Relaxed structures: WMoC2

In WMoC2, every Mo atom was replaced by Ti, V or Nb. Each began in the structure of WMoC2, and the atoms and the lattice relaxed within its symmetry.

WMoC2 (Amm2), relaxed in r2SCAN:
{"group": "Amm2", "cell": {"a": 2.913, "b": 5.655, "c": 10.081}, "sites": [["C", "4d", 0, 0.2491, 0.1667], ["C", "4e", 0.5, 0.2495, 0.9167], ["Mo", "2a", 0, 0, 0.5001], ["Mo", "2b", 0.5, 0, 0.7491], ["W", "2a", 0, 0, 0.9998], ["W", "2b", 0.5, 0, 0.2508]]}

WMoC2 (Amm2), relaxed in PBEsol:
{"group": "Amm2", "cell": {"a": 2.896, "b": 5.635, "c": 10.026}, "sites": [["C", "4d", 0, 0.2497, 0.1667], ["C", "4e", 0.5, 0.2497, 0.9167], ["Mo", "2a", 0, 0, 0.5002], ["Mo", "2b", 0.5, 0, 0.7492], ["W", "2a", 0, 0, 0.9998], ["W", "2b", 0.5, 0, 0.2507]]}

WTiC2 (Amm2), relaxed in PBEsol:
{"group": "Amm2", "cell": {"a": 2.927, "b": 5.554, "c": 10.19}, "sites": [["C", "4d", 0, 0.2436, 0.1672], ["C", "4e", 0.5, 0.2426, 0.9167], ["Ti", "2a", 0, 0, 0.4949], ["Ti", "2b", 0.5, 0, 0.75], ["W", "2a", 0, 0, 0.0037], ["W", "2b", 0.5, 0, 0.2502]]}

WVC2 (Amm2), relaxed in PBEsol:
{"group": "Amm2", "cell": {"a": 2.864, "b": 5.484, "c": 9.866}, "sites": [["C", "4d", 0, 0.245, 0.6667], ["C", "4e", 0.5, 0.248, 0.4171], ["V", "2a", 0, 0, 0.5013], ["V", "2b", 0.5, 0, 0.7482], ["W", "2a", 0, 0, 0.9983], ["W", "2b", 0.5, 0, 0.2512]]}

WNbC2 (Amm2), relaxed in r2SCAN:
{"group": "Amm2", "cell": {"a": 2.975, "b": 5.715, "c": 10.327}, "sites": [["C", "4d", 0, 0.2383, 0.1665], ["C", "4e", 0.5, 0.2452, 0.9171], ["Nb", "2a", 0, 0, 0.4983], ["Nb", "2b", 0.5, 0, 0.7523], ["W", "2a", 0, 0, 0.0008], ["W", "2b", 0.5, 0, 0.2481]]}

WNbC2 (Amm2), relaxed in PBEsol:
{"group": "Amm2", "cell": {"a": 2.954, "b": 5.696, "c": 10.253}, "sites": [["C", "4d", 0, 0.2388, 0.1666], ["C", "4e", 0.5, 0.2454, 0.917], ["Nb", "2a", 0, 0, 0.4989], ["Nb", "2b", 0.5, 0, 0.7515], ["W", "2a", 0, 0, 0.0004], ["W", "2b", 0.5, 0, 0.2488]]}

WNbC2 (Amm2), held on the lattice of WMoC2, relaxed in r2SCAN:
{"group": "Amm2", "cell": {"a": 2.913, "b": 5.655, "c": 10.081}, "sites": [["C", "4d", 0, 0.2392, 0.1666], ["C", "4e", 0.5, 0.2456, 0.917], ["Nb", "2a", 0, 0, 0.4987], ["Nb", "2b", 0.5, 0, 0.7515], ["W", "2a", 0, 0, 0.0005], ["W", "2b", 0.5, 0, 0.2487]]}

WNbC2 (Amm2), held on the lattice of WMoC2, relaxed in PBEsol:
{"group": "Amm2", "cell": {"a": 2.896, "b": 5.635, "c": 10.026}, "sites": [["C", "4d", 0, 0.2397, 0.1666], ["C", "4e", 0.5, 0.2459, 0.9169], ["Nb", "2a", 0, 0, 0.4993], ["Nb", "2b", 0.5, 0, 0.751], ["W", "2a", 0, 0, 0.0002], ["W", "2b", 0.5, 0, 0.2492]]}
